Relaxed structures: CoMnV2O7

A uniaxial stress strained CoMnV2O7 along [010]. Positive strain is tensile. Indices refer to the conventional cell of the ordered crystal (C2). The atoms and the rest of the lattice relaxed, so that the only stress is the imposed one.

CoMnV2O7 (C2), -3% uniaxial strain along [010], spin-polarized, relaxed in PBEsol (Quantum ESPRESSO):
{"group": "C2", "cell": {"a": 6.27, "b": 8.2, "c": 5.085, "beta": 102.96}, "sites": [["Co", "2a", 0, 0.8274, 0], ["Mn", "2a", 0, 0.1896, 0], ["O", "2b", 0, 0.4399, 0.5], ["O", "4c", 0.0691, 0.0159, 0.2791], ["O", "4c", 0.1758, 0.6738, 0.2441], ["O", "4c", 0.2345, 0.337, 0.1584], ["V", "4c", 0.2403, 0.4948, 0.3968]]}

CoMnV2O7 (C2), -1.5% uniaxial strain along [010], spin-polarized, relaxed in PBEsol (Quantum ESPRESSO):
{"group": "C2", "cell": {"a": 6.244, "b": 8.327, "c": 5.056, "beta": 102.84}, "sites": [["Co", "2a", 0, 0.8262, 0], ["Mn", "2a", 0, 0.1892, 0], ["O", "2b", 0, 0.4463, 0.5], ["O", "4c", 0.0698, 0.0143, 0.2779], ["O", "4c", 0.1815, 0.6724, 0.2381], ["O", "4c", 0.2345, 0.3366, 0.1622], ["V", "4c", 0.2418, 0.4958, 0.3946]]}

CoMnV2O7 (C2), +1.5% uniaxial strain along [010], spin-polarized, relaxed in PBEsol (Quantum ESPRESSO):
{"group": "C2", "cell": {"a": 6.202, "b": 8.581, "c": 4.993, "beta": 102.48}, "sites": [["Co", "2a", 0, 0.823, 0], ["Mn", "2a", 0, 0.1884, 0], ["O", "2b", 0, 0.4625, 0.5], ["O", "4c", 0.0719, 0.0102, 0.2759], ["O", "4c", 0.1963, 0.6693, 0.223], ["O", "4c", 0.2348, 0.3359, 0.1721], ["V", "4c", 0.2453, 0.4977, 0.3904]]}

CoMnV2O7 (C2), +3% uniaxial strain along [010], spin-polarized, relaxed in PBEsol (Quantum ESPRESSO):
{"group": "C2", "cell": {"a": 6.18, "b": 8.708, "c": 4.959, "beta": 102.31}, "sites": [["Co", "2a", 0, 0.8216, 0], ["Mn", "2a", 0, 0.1882, 0], ["O", "2b", 0, 0.4695, 0.5], ["O", "4c", 0.0729, 0.0083, 0.2752], ["O", "4c", 0.2026, 0.6677, 0.2161], ["O", "4c", 0.2346, 0.336, 0.1757], ["V", "4c", 0.2467, 0.4984, 0.3882]]}

CoMnV2O7 (C2), +3% uniaxial strain along [010], other dimensions held, spin-polarized, relaxed in PBEsol (Quantum ESPRESSO):
{"group": "C2", "cell": {"a": 6.222, "b": 8.708, "c": 5.027, "beta": 102.72}, "sites": [["Co", "2a", 0, 0.8224, 0], ["Mn", "2a", 0, 0.1875, 0], ["O", "2b", 0, 0.4688, 0.5], ["O", "4c", 0.073, 0.0088, 0.2779], ["O", "4c", 0.2002, 0.6668, 0.2172], ["O", "4c", 0.235, 0.337, 0.1749], ["V", "4c", 0.2452, 0.498, 0.3886]]}
